Relaxed structures: BNbO4

Films of BNbO4 with (110) faces were cut to different thicknesses. Each has the bulk's composition, and bare surfaces. Indices refer to the conventional cell of the ordered crystal (F-43m). The in-plane lattice was held at the bulk's, and all atoms relaxed.

BNbO4 (F-43m), relaxed in PBEsol:
{"group": "F-43m", "cell": {"a": 7.597}, "sites": [["B", "4c", 0.25, 0.25, 0.25], ["Nb", "4a", 0, 0, 0], ["O", "16e", 0.139, 0.139, 0.139]]}

The (110) surface of BNbO4 (F-43m), 5.4 Å film, relaxed in HSE06:
12
Lattice="7.5675 0 0 0 5.351 0 0 0 18.0701" pbc="T T F"
O 0.934 0 6.719
Nb 3.773 2.676 7.636
B 1.732 0 7.708
O 2.793 1.22 7.789
O 2.793 4.131 7.789
O 5.002 2.676 8.919
O 1.218 0 9.151
O 6.577 1.455 10.281
O 6.577 3.896 10.281
Nb 7.557 0 10.434
B 5.516 2.676 10.362
O 4.718 2.676 11.351

The (110) surface of BNbO4 (F-43m), 5.4 Å film, relaxed in PBEsol:
12
Lattice="7.5965 0 0 0 5.3716 0 0 0 18.0701" pbc="T T F"
O 0.997 0 6.744
Nb 3.754 2.686 7.606
B 1.779 0 7.78
O 2.773 1.223 7.857
O 2.773 4.149 7.857
O 5.016 2.686 8.871
O 1.217 0 9.199
O 6.571 1.463 10.213
O 6.571 3.909 10.213
B 5.577 2.686 10.29
Nb 7.552 0 10.464
O 4.795 2.686 11.326

The (110) surface of BNbO4 (F-43m), 5.4 Å film, relaxed in r2SCAN:
12
Lattice="7.5971 0 0 0 5.372 0 0 0 18.0701" pbc="T T F"
O 0.963 0 6.739
Nb 3.772 2.686 7.616
B 1.761 0 7.745
O 2.787 1.221 7.82
O 2.787 4.151 7.82
O 5.023 2.686 8.892
O 1.225 0 9.178
O 6.586 1.465 10.25
O 6.586 3.907 10.25
B 5.559 2.686 10.325
Nb 7.57 0 10.454
O 4.762 2.686 11.331

The (110) surface of BNbO4 (F-43m), 8.1 Å film, relaxed in HSE06:
18
Lattice="7.5675 0 0 0 5.351 0 0 0 20.7559" pbc="T T F"
O 0.996 0 6.456
B 1.587 0 7.563
O 2.814 1.262 7.718
Nb 3.824 2.676 7.694
O 2.814 4.089 7.718
O 1.089 0 8.906
O 4.888 2.676 9.169
Nb 0.031 0 10.378
O 6.544 1.489 10.378
B 5.723 2.676 10.378
O 6.544 3.862 10.378
O 4.888 2.676 11.587
O 1.089 0 11.85
O 2.814 1.262 13.037
O 2.814 4.089 13.037
Nb 3.824 2.676 13.061
B 1.587 0 13.193
O 0.996 0 14.3

The (110) surface of BNbO4 (F-43m), 8.1 Å film, relaxed in PBEsol:
18
Lattice="7.5965 0 0 0 5.3716 0 0 0 20.7559" pbc="T T F"
O 1.419 0 6.406
B 1.775 0 7.661
Nb 3.729 2.686 7.773
O 2.74 1.237 7.978
O 2.74 4.135 7.978
O 0.897 0 8.827
O 4.9 2.686 9.15
Nb 7.546 0 10.378
O 6.507 1.5 10.378
B 5.713 2.686 10.378
O 6.507 3.871 10.378
O 4.9 2.686 11.606
O 0.897 0 11.929
O 2.74 1.237 12.778
O 2.74 4.135 12.778
Nb 3.729 2.686 12.983
B 1.775 0 13.095
O 1.419 0 14.35

The (110) surface of BNbO4 (F-43m), 8.1 Å film, relaxed in r2SCAN:
18
Lattice="7.5971 0 0 0 5.372 0 0 0 20.7559" pbc="T T F"
O 1.315 0 6.405
B 1.728 0 7.621
Nb 3.757 2.686 7.75
O 2.762 1.244 7.917
O 2.762 4.128 7.917
O 0.941 0 8.839
O 4.903 2.686 9.156
Nb 7.568 0 10.378
O 6.523 1.501 10.378
B 5.725 2.686 10.378
O 6.523 3.871 10.378
O 4.903 2.686 11.6
O 0.941 0 11.917
O 2.762 1.244 12.839
O 2.762 4.128 12.839
Nb 3.757 2.686 13.006
B 1.728 0 13.135
O 1.315 0 14.351

The (110) surface of BNbO4 (F-43m), 13.4 Å film, relaxed in HSE06:
30
Lattice="7.5675 0 0 0 5.351 0 0 0 26.1275" pbc="T T F"
O 2.903 0 7.545
Nb 3.174 2.676 8.646
O 0.717 0 8.731
B 2.176 0 8.666
O 4.883 2.676 9.158
O 2.498 1.293 9.546
O 2.498 4.058 9.546
Nb 7.469 0 10.398
O 6.434 1.489 10.489
B 5.631 2.676 10.461
O 6.434 3.862 10.489
O 4.69 2.676 11.558
O 0.96 0 11.869
B 1.786 0 13.064
O 2.624 1.188 13.064
Nb 3.655 2.676 13.064
O 2.624 4.163 13.064
O 0.96 0 14.258
O 4.69 2.676 14.57
O 6.434 1.489 15.639
O 6.434 3.862 15.639
Nb 7.469 0 15.73
B 5.631 2.676 15.667
O 2.498 1.293 16.582
O 2.498 4.058 16.582
O 4.883 2.676 16.97
O 0.717 0 17.396
B 2.176 0 17.462
Nb 3.174 2.676 17.482
O 2.903 0 18.582

The (110) surface of BNbO4 (F-43m), 13.4 Å film, relaxed in PBEsol:
30
Lattice="7.5965 0 0 0 5.3716 0 0 0 26.1275" pbc="T T F"
O 2.934 0 7.555
Nb 3.173 2.686 8.641
O 0.724 0 8.719
B 2.194 0 8.679
O 4.896 2.686 9.147
O 2.502 1.292 9.557
O 2.502 4.079 9.557
Nb 7.497 0 10.388
B 5.649 2.686 10.449
O 6.456 1.496 10.475
O 6.456 3.875 10.475
O 4.709 2.686 11.552
O 0.967 0 11.865
B 1.794 0 13.064
O 2.633 1.19 13.064
Nb 3.669 2.686 13.064
O 2.633 4.181 13.064
O 0.967 0 14.262
O 4.709 2.686 14.576
Nb 7.497 0 15.739
O 6.456 1.496 15.652
B 5.649 2.686 15.679
O 6.456 3.875 15.652
O 2.502 1.292 16.57
O 2.502 4.079 16.57
O 4.896 2.686 16.98
O 0.724 0 17.409
B 2.194 0 17.449
Nb 3.173 2.686 17.486
O 2.934 0 18.572

The (110) surface of BNbO4 (F-43m), 13.4 Å film, relaxed in r2SCAN:
30
Lattice="7.5971 0 0 0 5.372 0 0 0 26.1275" pbc="T T F"
O 2.943 0 7.59
O 0.732 0 8.718
B 2.194 0 8.697
Nb 3.167 2.686 8.675
O 4.9 2.686 9.146
O 2.498 1.294 9.594
O 2.498 4.078 9.594
Nb 7.499 0 10.39
O 6.458 1.498 10.477
B 5.652 2.686 10.45
O 6.458 3.874 10.477
O 4.707 2.686 11.548
O 0.962 0 11.87
B 1.793 0 13.064
O 2.631 1.19 13.064
Nb 3.667 2.686 13.064
O 2.631 4.182 13.064
O 0.962 0 14.257
O 4.707 2.686 14.58
O 6.458 1.498 15.65
O 6.458 3.874 15.65
Nb 7.499 0 15.738
B 5.652 2.686 15.677
O 2.498 1.294 16.533
O 2.498 4.078 16.533
O 4.9 2.686 16.982
O 0.732 0 17.41
B 2.194 0 17.431
Nb 3.167 2.686 17.453
O 2.943 0 18.537
